Crystal record: SrW6O18 (P6/mmm)

This crystal was derived from BaW6O18 (P31m) by replacing Ba by Sr.

Structure relaxed by PBEsol in the program VASP. Relaxed separately: the machine-learned potential PET-MAD-S 1.6.

Computing times, on virtual CPUs of a shared server
Method | k-points | One run
PBEsol (VASP) | 5×5×5 | 2.7 min on 4 CPUs
r2SCAN (VASP) | 5×5×5 | 5 min on 6 CPUs
PET-MAD-S 1.6 | n/a | under 1 s on 1 CPU
One run is the wall time to compute the 25-atom cell from scratch, at fixed geometry with those k-points, plus any analysis of its bands, orbitals and charges, which differs between methods.

A machine-learned potential finds that this structure, once disturbed, distorts and gains at least 14 meV per atom. The density of states is a broadened average over interpolated bands, and can be 20% or more from the value at the Fermi level itself.

data_SrW6O18
_symmetry_space_group_name_H-M 'P6/mmm'
_symmetry_Int_Tables_number 191
_cell_length_a 7.408
_cell_length_b 7.408
_cell_length_c 7.621
_cell_angle_alpha 90
_cell_angle_beta 90
_cell_angle_gamma 120
loop_
_atom_site_label
_atom_site_fract_x
_atom_site_fract_y
_atom_site_fract_z
O1 0 0.5 0.2523
O2 0.2137 0.4275 0
O3 0.207 0.4139 0.5
Sr1 0 0 0.5
W1 0 0.5 0.5
W2 0 0.5 0

Property | PBEsol | PET-MAD-S 1.6
Formation energy (eV/atom) | −2.318 | n/a
Volume per atom (Å³) | 14.49 | 14.39
Density of states within 0.4 eV of E_F (states/eV per atom) | 0.17 | n/a

It has no band gap in PBEsol, and the states at the Fermi level are mainly W d.

At 0 K, PET-MAD-S 1.6 finds it unstable, with imaginary vibration at the zone centre (down to 122i cm⁻¹).